Relaxed structures: Pt6Pd4Si5

In Pt6Pd4Si5, one Pt atom in 12 (site 5 of 6) was replaced by Co, Ni or Ir. All runs used one cell of 30 atoms, in which the atoms and the lattice relaxed.

Pt6Pd4Si5 (C2), relaxed in r2SCAN:
{"group": "C2", "cell": {"a": 5.585, "b": 29.588, "c": 3.948, "beta": 134.97}, "sites": [["Pd", "2b", 0, 0.0499, 0.5], ["Pd", "2b", 0, 0.4503, 0.5], ["Pd", "2b", 0, 0.5496, 0.5], ["Pd", "2b", 0, 0.75, 0.5], ["Pt", "2b", 0, 0.1495, 0.5], ["Pt", "2b", 0, 0.2499, 0.5], ["Pt", "2b", 0, 0.3504, 0.5], ["Pt", "2b", 0, 0.6498, 0.5], ["Pt", "2b", 0, 0.8499, 0.5], ["Pt", "2b", 0, 0.9506, 0.5], ["Si", "2a", 0, 0.1999, 0], ["Si", "2a", 0, 0.4, 0], ["Si", "2a", 0, 0.6003, 0], ["Si", "2a", 0, 0.8001, 0], ["Si", "2a", 0, 0.9997, 0]]}

Pt6Pd4Si5 (C2), relaxed in PBEsol:
{"group": "C2", "cell": {"a": 5.561, "b": 29.486, "c": 3.932, "beta": 134.98}, "sites": [["Pd", "2b", 0, 0.0499, 0.5], ["Pd", "2b", 0, 0.4504, 0.5], ["Pd", "2b", 0, 0.5496, 0.5], ["Pd", "2b", 0, 0.75, 0.5], ["Pt", "2b", 0, 0.1494, 0.5], ["Pt", "2b", 0, 0.2499, 0.5], ["Pt", "2b", 0, 0.3504, 0.5], ["Pt", "2b", 0, 0.6498, 0.5], ["Pt", "2b", 0, 0.85, 0.5], ["Pt", "2b", 0, 0.9507, 0.5], ["Si", "2a", 0, 0.1999, 0], ["Si", "2a", 0, 0.4002, 0], ["Si", "2a", 0, 0.5999, 0], ["Si", "2a", 0, 0.8, 0], ["Si", "2a", 0, 0.9999, 0]]}

Co substituting for Pt (site 5 of 6) in Pt6Pd4Si5 (C2), 1 in 12, relaxed in r2SCAN:
30
Lattice="-5.5915 0 0.003 -0.0031 0 5.5915 -0.0015 14.573 2.7957" pbc="T T T"
Pd -4.194 1.489 1.4
Pd -1.399 1.481 1.399
Pt -4.194 4.36 1.4
Co -1.399 4.368 1.399
Pd -1.399 7.248 1.399
Pt -4.194 7.25 1.4
Si -0.063 2.998 2.734
Si -2.742 5.75 2.742
Si -2.807 0.023 2.807
Si -5.584 8.714 2.808
Si -2.796 11.661 2.797
Pd -4.196 1.506 4.196
Pd -1.4 1.487 4.194
Pt -4.196 4.362 4.196
Pt -1.4 4.36 4.194
Pd -4.196 7.221 4.196
Pt -1.4 7.251 4.194
Pt -4.196 10.185 4.196
Pt -1.4 10.193 4.194
Pt -4.196 13.155 4.196
Pd -1.4 13.151 4.194
Si -5.585 0.023 5.585
Si -0.059 5.75 5.647
Si -2.808 8.714 5.584
Si -0.005 11.661 5.592
Si -2.737 2.998 5.655
Pt -4.197 10.19 6.992
Pt -1.402 10.177 6.99
Pd -4.197 13.144 6.992
Pt -1.402 13.15 6.99

Co substituting for Pt (site 5 of 6) in Pt6Pd4Si5 (C2), 1 in 12, relaxed in PBEsol:
30
Lattice="-5.5695 0 0.0022 -0.0022 0 5.5693 -0.0011 14.5175 2.7846" pbc="T T T"
Pd -4.178 1.485 1.394
Pd -1.393 1.467 1.393
Pt -4.178 4.341 1.394
Co -1.393 4.348 1.393
Pt -4.178 7.22 1.394
Pd -1.393 7.229 1.393
Si -0.063 2.976 2.722
Si -2.728 5.73 2.728
Si -2.796 0.029 2.796
Si -5.56 8.678 2.797
Si -2.784 11.622 2.786
Pd -4.179 1.506 4.179
Pd -1.394 1.483 4.178
Pt -4.179 4.344 4.179
Pt -1.394 4.341 4.178
Pd -4.179 7.19 4.179
Pt -1.394 7.221 4.178
Pt -4.179 10.148 4.179
Pt -1.394 10.155 4.178
Pt -4.179 13.106 4.179
Pd -1.394 13.1 4.178
Si -5.561 0.029 5.561
Si -2.725 2.976 5.633
Si -0.06 5.73 5.627
Si -2.797 8.678 5.56
Si -0.004 11.622 5.569
Pt -1.395 10.142 6.962
Pt -4.18 10.152 6.963
Pd -4.18 13.096 6.963
Pt -1.395 13.102 6.962

Ni substituting for Pt (site 5 of 6) in Pt6Pd4Si5 (C2), 1 in 12, relaxed in r2SCAN:
30
Lattice="-5.5819 0 0.0018 -0.0018 0 5.5816 -0.0009 14.665 2.7908" pbc="T T T"
Pd -4.187 1.491 1.397
Pd -1.396 1.492 1.396
Pt -4.187 4.387 1.397
Ni -1.396 4.397 1.396
Pt -4.187 7.303 1.397
Pd -1.396 7.293 1.396
Si -0.042 2.991 2.749
Si -2.797 0.016 2.796
Si -2.757 5.813 2.756
Si -5.579 8.776 2.796
Si -2.792 11.734 2.792
Pd -4.188 1.501 4.188
Pd -1.397 1.489 4.187
Pt -4.188 4.389 4.188
Pt -1.397 4.386 4.187
Pd -4.188 7.284 4.188
Pt -1.397 7.303 4.187
Pt -4.188 10.25 4.188
Pt -1.397 10.262 4.187
Pt -4.188 13.233 4.188
Pd -1.397 13.224 4.187
Si -5.579 0.016 5.579
Si -2.752 2.991 5.624
Si -0.037 5.813 5.617
Si -2.796 8.776 5.579
Si -5.583 11.734 5.583
Pt -4.189 10.261 6.978
Pt -1.398 10.25 6.977
Pd -4.189 13.225 6.978
Pt -1.398 13.231 6.977

Ni substituting for Pt (site 5 of 6) in Pt6Pd4Si5 (C2), 1 in 12, relaxed in PBEsol:
30
Lattice="-5.5607 0 0.0014 -0.0014 0 5.5537 -0.0007 14.6152 2.7768" pbc="T T T"
Pd -4.171 1.487 1.389
Pd -1.391 1.48 1.389
Pt -4.171 4.37 1.389
Ni -1.391 4.379 1.389
Pt -4.171 7.277 1.389
Pd -1.391 7.275 1.389
Si -0.043 2.971 2.735
Si -2.743 5.794 2.739
Si -2.787 0.023 2.783
Si -5.557 8.744 2.783
Si -2.782 11.699 2.778
Pd -4.172 1.5 4.166
Pd -1.391 1.484 4.166
Pt -4.172 4.374 4.166
Pt -1.391 4.369 4.166
Pd -4.172 7.255 4.166
Pt -1.391 7.277 4.166
Pt -4.172 10.216 4.166
Pt -1.391 10.228 4.166
Pt -4.172 13.189 4.166
Pd -1.391 13.18 4.166
Si -5.556 0.023 5.55
Si -2.787 8.744 5.549
Si -2.74 2.971 5.596
Si -0.039 5.794 5.592
Si -5.562 11.699 5.555
Pt -4.172 10.227 6.943
Pt -1.392 10.217 6.942
Pd -4.172 13.182 6.943
Pt -1.392 13.187 6.942

Ir substituting for Pt (site 5 of 6) in Pt6Pd4Si5 (C2), 1 in 12, relaxed in r2SCAN:
30
Lattice="-5.7075 0 0.0027 -0.0028 0 5.7006 -0.0014 14.1089 2.8503" pbc="T T T"
Pd -4.281 1.41 1.427
Pd -1.428 1.381 1.426
Pt -4.281 4.221 1.427
Ir -1.428 4.23 1.426
Pt -4.281 7.048 1.427
Si -0.032 2.857 2.819
Si -2.826 5.613 2.822
Si -5.703 8.465 2.858
Si -2.855 11.297 2.852
Pd -4.283 1.419 4.277
Pd -1.429 1.409 4.276
Pt -4.283 4.231 4.277
Pt -1.429 4.221 4.276
Pd -4.283 7.041 4.277
Pt -1.429 7.048 4.276
Pt -4.283 9.881 4.277
Pt -1.429 9.877 4.276
Pt -4.283 12.716 4.277
Pd -1.429 12.697 4.276
Si -2.826 2.857 5.733
Si -0.032 5.613 5.73
Si -2.862 8.465 5.696
Si -0.003 11.297 5.7
Si -2.861 14.095 5.707
Pd -1.43 7.077 7.126
Pt -4.284 9.878 7.128
Pt -1.43 9.885 7.126
Pd -4.284 12.703 7.128
Pt -1.43 12.716 7.126
Si -5.707 14.095 8.549

Ir substituting for Pt (site 5 of 6) in Pt6Pd4Si5 (C2), 1 in 12, relaxed in PBEsol:
30
Lattice="-5.6831 0 0.0023 -0.0024 0 5.6793 -0.0012 14.0531 2.8397" pbc="T T T"
Pd -4.263 1.404 1.422
Pd -1.421 1.377 1.42
Pt -4.263 4.203 1.422
Ir -1.421 4.211 1.42
Pt -4.263 7.02 1.422
Si -0.03 2.834 2.811
Si -2.815 5.594 2.813
Si -5.679 8.426 2.847
Si -2.842 11.258 2.841
Pd -4.264 1.414 4.261
Pd -1.423 1.404 4.26
Pt -4.264 4.213 4.261
Pt -1.423 4.203 4.26
Pd -4.264 7.011 4.261
Pt -1.423 7.02 4.26
Pt -4.264 9.842 4.261
Pt -1.423 9.838 4.26
Pd -1.423 12.649 4.26
Pt -4.264 12.666 4.261
Si -2.815 2.834 5.709
Si -0.03 5.594 5.707
Si -2.849 8.426 5.675
Si -0.003 11.258 5.679
Si -2.849 14.047 5.685
Pd -1.424 7.048 7.1
Pt -4.265 9.84 7.101
Pt -1.424 9.846 7.1
Pd -4.265 12.655 7.101
Pt -1.424 12.667 7.1
Si -5.682 14.047 8.517
